Relaxed structures: InGa2AlS6

Films of InGa2AlS6 with (001) faces were cut to different thicknesses. Each has the bulk's composition, and bare surfaces. Indices refer to the conventional cell of the ordered crystal (C2/c). The in-plane lattice was held at the bulk's, and all atoms relaxed.

InGa2AlS6 (C2/c), relaxed in PBEsol:
{"group": "C2/c", "cell": {"a": 11.882, "b": 10.893, "c": 6.345, "beta": 102.03}, "sites": [["Al", "4e", 0, 0.4035, 0.25], ["Ga", "8f", 0.1915, 0.0944, 0.2988], ["In", "4e", 0, 0.2334, 0.75], ["S", "8f", 0.1083, 0.4223, 0.615], ["S", "8f", 0.13, 0.2697, 0.1206], ["S", "8f", 0.1304, 0.0774, 0.6104]]}

InGa2AlS6 (C2/c), relaxed in r2SCAN+SOC:
{"group": "C2/c", "cell": {"a": 11.956, "b": 10.953, "c": 6.369, "beta": 102.04}, "sites": [["Al", "4e", 0, 0.4025, 0.25], ["Ga", "8f", 0.192, 0.0935, 0.3027], ["In", "4e", 0, 0.2325, 0.75], ["S", "8f", 0.1085, 0.4213, 0.6142], ["S", "8f", 0.1272, 0.2662, 0.1228], ["S", "8f", 0.1314, 0.0768, 0.6133]]}

The (001) surface of InGa2AlS6 (C2/c), 6.2 Å film, relaxed in HSE06:
20
Lattice="8.1059 -0.001 0 -0.7035 8.0753 0 0 0 17.8354" pbc="T T F"
S 0.652 0.812 6.017
S 3.699 3.317 6.384
S 5.395 6.355 6.511
In 1.338 2.791 7.128
Ga 7.163 0.041 7.392
Al 3.713 5.371 7.663
S 1.263 5.097 7.968
Ga 4.199 1.924 8.115
S 6.406 2.187 8.228
S 2.994 7.704 8.256
S 2.448 2.167 9.579
S 7.142 7.684 9.607
Ga 1.243 7.948 9.721
S 4.179 4.774 9.867
Al 1.729 4.501 10.172
Ga 7.088 1.755 10.443
In 4.105 7.08 10.707
S 0.048 3.517 11.324
S 1.743 6.555 11.452
S 5.493 0.984 11.818

The (001) surface of InGa2AlS6 (C2/c), 6.2 Å film, relaxed in PBEsol:
20
Lattice="8.0596 0 0 -0.6985 8.0293 0 0 0 17.8354" pbc="T T F"
S 0.714 0.737 6.084
S 3.657 3.286 6.381
S 5.37 6.3 6.509
In 1.306 2.753 7.201
Ga 7.123 0.016 7.42
Al 3.68 5.321 7.66
S 1.232 5.096 7.975
Ga 4.185 1.929 8.129
S 6.401 2.197 8.186
S 2.969 7.658 8.215
S 2.443 2.158 9.62
S 7.071 7.619 9.649
Ga 1.227 7.887 9.706
S 4.181 4.72 9.86
Al 1.732 4.495 10.175
Ga 7.048 1.771 10.415
In 4.106 7.063 10.634
S 0.043 3.516 11.326
S 1.755 6.53 11.454
S 5.397 1.049 11.751

The (001) surface of InGa2AlS6 (C2/c), 6.2 Å film, relaxed in r2SCAN:
20
Lattice="8.1077 -0.0036 0 -0.7062 8.0769 0 0 0 17.8354" pbc="T T F"
S 0.677 0.775 6.042
S 3.686 3.311 6.383
S 5.411 6.341 6.518
In 1.315 2.782 7.147
Ga 7.171 0.024 7.402
Al 3.712 5.369 7.659
S 1.245 5.1 7.975
Ga 4.198 1.923 8.111
S 6.408 2.187 8.211
S 2.986 7.705 8.239
S 2.454 2.166 9.596
S 7.14 7.68 9.625
Ga 1.243 7.948 9.724
S 4.195 4.771 9.86
Al 1.728 4.502 10.177
Ga 7.083 1.767 10.433
In 4.125 7.089 10.688
S 0.029 3.53 11.317
S 1.754 6.561 11.453
S 5.469 1.019 11.793

The (001) surface of InGa2AlS6 (C2/c), 6.2 Å film, relaxed in r2SCAN+SOC:
20
Lattice="8.1075 -0.0032 0 -0.7059 8.0768 0 0 0 17.8354" pbc="T T F"
S 0.677 0.778 6.041
S 3.686 3.311 6.383
S 5.411 6.342 6.518
In 1.316 2.783 7.148
Ga 7.171 0.025 7.402
Al 3.713 5.37 7.659
S 1.245 5.1 7.975
Ga 4.197 1.923 8.111
S 6.407 2.188 8.211
S 2.986 7.705 8.238
S 2.455 2.166 9.597
S 7.141 7.68 9.624
Ga 1.243 7.948 9.724
S 4.196 4.771 9.86
Al 1.728 4.502 10.177
Ga 7.083 1.766 10.433
In 4.124 7.089 10.688
S 0.03 3.529 11.317
S 1.754 6.561 11.453
S 5.47 1.017 11.794

The (001) surface of InGa2AlS6 (C2/c), 9.3 Å film, relaxed in HSE06:
30
Lattice="8.1059 -0.001 0 -0.7035 8.0753 0 0 0 20.9381" pbc="T T F"
S 8 0.98 5.97
S 5.372 5.717 6.219
S 3.34 3.014 6.293
Ga 6.084 7.61 7.185
In 0.919 2.712 7.343
Al 3.662 5.018 7.462
Ga 4.309 1.992 8.001
S 1.399 5.106 8.14
S 3.823 7.872 8.089
S 6.415 2.693 8.513
S 6.989 7.228 9.336
S 2.158 2.183 9.528
S 4.214 4.913 9.779
Ga 1.21 0.322 10.435
Ga 5.872 3.479 10.503
Al 1.956 4.594 10.469
In 4.759 7.65 10.469
S 2.079 6.87 11.159
S 7.643 4.584 11.41
S 4.848 1.76 11.602
S 0.38 0.795 12.425
S 2.515 4.082 12.799
S 5.06 6.737 12.849
Ga 7.266 6.711 12.937
Al 2.232 6.329 13.476
In 0.172 3.397 13.595
Ga 5.308 0.892 13.753
S 0.263 5.835 14.645
S 3.483 0.018 14.72
S 6.642 2.225 14.969

The (001) surface of InGa2AlS6 (C2/c), 9.3 Å film, relaxed in PBEsol:
30
Lattice="8.0596 0 0 -0.6985 8.0293 0 0 0 20.9381" pbc="T T F"
S 7.958 0.983 5.978
S 5.387 5.666 6.235
S 3.322 3.016 6.309
Ga 6.053 7.579 7.203
In 0.899 2.733 7.351
Al 3.645 5.032 7.477
Ga 4.236 1.986 8.054
S 3.794 7.803 8.071
S 1.372 5.121 8.16
S 6.392 2.598 8.546
S 6.965 7.121 9.334
S 2.152 2.183 9.538
S 4.209 4.897 9.787
Ga 1.184 0.318 10.427
Ga 5.838 3.44 10.511
Al 1.95 4.572 10.469
In 4.74 7.616 10.469
S 2.078 6.851 11.151
S 7.612 4.567 11.401
S 4.753 1.76 11.605
S 0.296 0.797 12.392
S 2.547 4.043 12.779
Ga 7.235 6.625 12.884
S 5.008 6.689 12.867
Al 2.261 6.301 13.461
In 0.208 3.366 13.587
Ga 5.288 0.891 13.736
S 0.28 5.804 14.629
S 3.44 0.062 14.704
S 6.612 2.217 14.961

The (001) surface of InGa2AlS6 (C2/c), 9.3 Å film, relaxed in r2SCAN:
30
Lattice="8.1077 -0.0036 0 -0.7062 8.0769 0 0 0 20.9381" pbc="T T F"
S -0.079 0.945 5.973
S 5.401 5.698 6.234
S 3.345 3.012 6.29
Ga 6.094 7.599 7.192
In 0.902 2.711 7.35
Al 3.663 5.019 7.457
Ga 4.323 1.99 7.984
S 1.397 5.121 8.13
S 3.818 7.875 8.064
S 6.43 2.694 8.505
S 6.989 7.227 9.346
S 2.155 2.182 9.535
S 4.219 4.909 9.78
Ga 1.204 0.33 10.44
Ga 5.881 3.472 10.498
Al 1.952 4.59 10.469
In 4.731 7.622 10.469
S 2.074 6.876 11.158
S 7.643 4.58 11.404
S 4.849 1.76 11.592
S 0.381 0.81 12.433
S 2.529 4.083 12.808
S 5.063 6.734 12.874
Ga 7.264 6.723 12.954
Al 2.231 6.332 13.482
In 0.172 3.381 13.588
Ga 5.297 0.901 13.746
S 0.259 5.841 14.648
S 3.463 0.045 14.704
S 6.605 2.248 14.965

The (001) surface of InGa2AlS6 (C2/c), 9.3 Å film, relaxed in r2SCAN+SOC:
30
Lattice="8.1075 -0.0032 0 -0.7059 8.0768 0 0 0 20.9381" pbc="T T F"
S -0.078 0.944 5.974
S 5.401 5.698 6.235
S 3.346 3.012 6.289
Ga 6.096 7.598 7.193
In 0.904 2.71 7.35
Al 3.664 5.018 7.456
Ga 4.327 1.99 7.982
S 1.397 5.12 8.13
S 3.819 7.875 8.064
S 6.431 2.695 8.505
S 6.989 7.226 9.347
S 2.154 2.182 9.535
S 4.219 4.909 9.78
Ga 1.204 0.33 10.441
Ga 5.88 3.472 10.497
Al 1.951 4.589 10.469
In 4.732 7.622 10.469
S 2.073 6.876 11.158
S 7.643 4.579 11.403
S 4.848 1.76 11.591
S 0.382 0.811 12.433
S 2.528 4.083 12.809
S 5.063 6.735 12.874
Ga 7.263 6.728 12.957
Al 2.231 6.332 13.482
In 0.17 3.383 13.588
Ga 5.295 0.902 13.745
S 0.259 5.842 14.649
S 3.463 0.046 14.703
S 6.604 2.249 14.964

The (001) surface of InGa2AlS6 (C2/c), 12.4 Å film, relaxed in HSE06:
40
Lattice="8.1059 -0.001 0 -0.7035 8.0753 0 0 0 24.0409" pbc="T T F"
S 8.018 0.724 6.053
S 5.185 5.723 6.143
S 3.276 2.91 6.227
Ga 6.039 7.439 7.288
Al 3.547 4.91 7.397
Ga 4.769 1.976 7.522
In 0.959 2.417 7.47
S 6.556 3.111 8.137
S 1.331 4.981 8.054
S 3.777 7.98 8.104
S 6.789 7.181 9.514
S 1.947 2.054 9.719
S 4.097 4.814 9.672
Ga 5.964 3.559 10.239
Al 1.799 4.441 10.356
In 4.462 7.49 10.551
Ga 1.003 0.233 10.672
S 1.984 6.806 11.248
S 7.702 4.493 11.31
S 5.065 1.829 11.384
S 0.101 0.865 12.657
S 4.866 6.276 12.731
S 2.478 3.964 12.793
Ga 4.162 2.462 13.369
In 0 3.28 13.49
Al 2.663 6.329 13.685
Ga 6.604 7.21 13.801
S 3.218 0.64 14.322
S 0.366 5.956 14.369
S 5.779 3.588 14.527
S 0.685 2.79 15.937
S 6.012 7.658 15.904
S 3.132 5.789 15.987
Ga 0.397 0.719 16.518
In 4.206 0.278 16.571
Al 0.915 5.86 16.644
Ga 6.529 3.33 16.753
S 1.186 7.86 17.814
S 7.383 5.045 17.898
S 5.253 1.97 17.988

The (001) surface of InGa2AlS6 (C2/c), 12.4 Å film, relaxed in PBEsol:
40
Lattice="8.0596 0 0 -0.6985 8.0293 0 0 0 24.0409" pbc="T T F"
S 7.96 0.74 6.055
S 5.161 5.699 6.148
S 3.247 2.905 6.243
Ga 5.994 7.423 7.3
Al 3.513 4.913 7.413
In 0.95 2.412 7.497
Ga 4.708 1.992 7.598
S 6.521 3.131 8.149
S 1.291 4.985 8.08
S 3.737 7.925 8.12
S 6.778 7.091 9.503
S 1.976 2.048 9.732
S 4.069 4.788 9.683
Ga 5.94 3.546 10.263
Al 1.781 4.426 10.374
In 4.458 7.428 10.55
Ga 0.991 0.238 10.667
S 7.642 4.536 11.333
S 1.976 6.773 11.258
S 5.035 1.81 11.386
S 0.102 0.87 12.655
S 4.856 6.173 12.708
S 2.462 3.936 12.783
Ga 4.145 2.442 13.374
In -0.02 3.281 13.491
Al 2.657 6.283 13.667
Ga 6.558 7.163 13.778
S 3.16 0.632 14.309
S 0.369 5.921 14.358
S 5.72 3.618 14.538
S 0.7 2.784 15.921
S 5.976 7.578 15.891
S 3.147 5.724 15.961
Ga 0.428 0.688 16.443
In 4.186 0.268 16.544
Al 0.925 5.797 16.628
Ga 6.504 3.286 16.741
S 1.191 7.804 17.798
S 7.336 5.01 17.893
S 5.236 1.94 17.986

The (001) surface of InGa2AlS6 (C2/c), 12.4 Å film, relaxed in r2SCAN:
40
Lattice="8.1077 -0.0036 0 -0.7062 8.0769 0 0 0 24.0409" pbc="T T F"
S 8.033 0.701 6.045
S 5.2 5.716 6.148
S 3.287 2.903 6.225
Ga 6.035 7.443 7.284
Al 3.547 4.908 7.391
Ga 4.768 1.97 7.528
In 0.958 2.414 7.465
S 1.326 4.994 8.038
S 3.762 7.981 8.096
S 6.563 3.083 8.152
S 6.796 7.184 9.504
S 1.949 2.058 9.722
S 4.097 4.81 9.669
Ga 5.958 3.548 10.247
Al 1.79 4.45 10.348
In 4.461 7.475 10.544
Ga 1 0.24 10.67
S 1.975 6.811 11.244
S 7.691 4.499 11.305
S 5.061 1.821 11.387
S 0.105 0.872 12.654
S 4.877 6.268 12.736
S 2.484 3.959 12.797
Ga 4.165 2.454 13.371
In -0.002 3.296 13.497
Al 2.67 6.32 13.693
Ga 6.609 7.218 13.794
S 3.217 0.636 14.319
S 0.362 5.96 14.372
S 5.771 3.583 14.537
S 0.697 2.79 15.945
S 6.004 7.684 15.889
S 3.133 5.777 16.003
Ga 0.398 0.723 16.513
In 4.208 0.28 16.576
Al 0.913 5.862 16.65
Ga 6.532 3.324 16.757
S 1.173 7.867 17.816
S 7.367 5.051 17.892
S 5.241 1.989 17.996

The (001) surface of InGa2AlS6 (C2/c), 12.4 Å film, relaxed in r2SCAN+SOC:
40
Lattice="8.1075 -0.0032 0 -0.7059 8.0768 0 0 0 24.0409" pbc="T T F"
S 8.031 0.702 6.046
S 5.2 5.716 6.148
S 3.287 2.903 6.225
Ga 6.036 7.442 7.285
Al 3.548 4.907 7.39
Ga 4.77 1.971 7.527
In 0.958 2.413 7.466
S 1.326 4.993 8.038
S 3.762 7.981 8.097
S 6.563 3.084 8.153
S 6.796 7.184 9.505
S 1.949 2.057 9.722
S 4.098 4.811 9.669
Ga 5.958 3.549 10.247
Al 1.79 4.45 10.348
In 4.462 7.476 10.545
Ga 1 0.24 10.67
S 1.976 6.812 11.244
S 7.691 4.498 11.305
S 5.061 1.821 11.387
S 0.105 0.872 12.654
S 4.877 6.269 12.736
S 2.484 3.959 12.797
Ga 4.165 2.454 13.37
In -0.002 3.295 13.496
Al 2.67 6.321 13.693
Ga 6.61 7.218 13.794
S 3.217 0.636 14.319
S 0.362 5.96 14.372
S 5.771 3.583 14.536
S 0.698 2.79 15.944
S 6.004 7.683 15.888
S 3.134 5.777 16.003
Ga 0.396 0.723 16.514
In 4.208 0.28 16.575
Al 0.912 5.863 16.65
Ga 6.532 3.325 16.756
S 1.173 7.868 17.816
S 7.367 5.051 17.892
S 5.242 1.988 17.995
